Computed properties of SnZr2Te6 (P-3m1)

This crystal was built from SnPt2S6 (P-3m1; itself made from PtS2 by substitution) by replacing S by Te, then replacing Pt by Zr.

Method
We optimised the atoms and lattice with plane-wave rev-vdW-DF2 in VASP, keeping the symmetry.

Computing times, on virtual CPUs of a shared server
Method | k-points | One run
rev-vdW-DF2 (VASP) | 9×9×2 | 3.3 min on 8 CPUs
One run is the wall time to compute the 9-atom cell from scratch, at fixed geometry with those k-points, plus any analysis of its bands, orbitals and charges, which differs between methods.

The cell's proportions changed by 23% as it relaxed. The density of states is a broadened average over interpolated bands, and can be 20% or more from the value at the Fermi level itself.

Structure
The crystal is trigonal (P-3m1). Its primitive cell in JSON:
{"lattice_angstrom": [[0.0, 3.467, -2.0017], [0.0, -3.467, -2.0017], [-19.9662, 0.0, 0.0]], "species": ["Te", "Te", "Te", "Te", "Te", "Te", "Sn", "Zr", "Zr"], "fractional": [[0.6667, 0.3333, 0.7542], [0.3333, 0.6667, 0.9082], [0.6667, 0.3333, 0.4238], [0.3333, 0.6667, 0.5762], [0.6667, 0.3333, 0.0918], [0.3333, 0.6667, 0.2458], [0.0, 0.0, 0.0], [0.0, 0.0, 0.6652], [0.0, 0.0, 0.3348]]}

Properties
Property | rev-vdW-DF2
Formation energy (eV/atom) | −0.619
Volume per atom (Å³) | 30.79
Density of states at E_F (states/eV per atom) | 0.36

It has no band gap in rev-vdW-DF2, and the states at the Fermi level are mainly Te p and Zr d.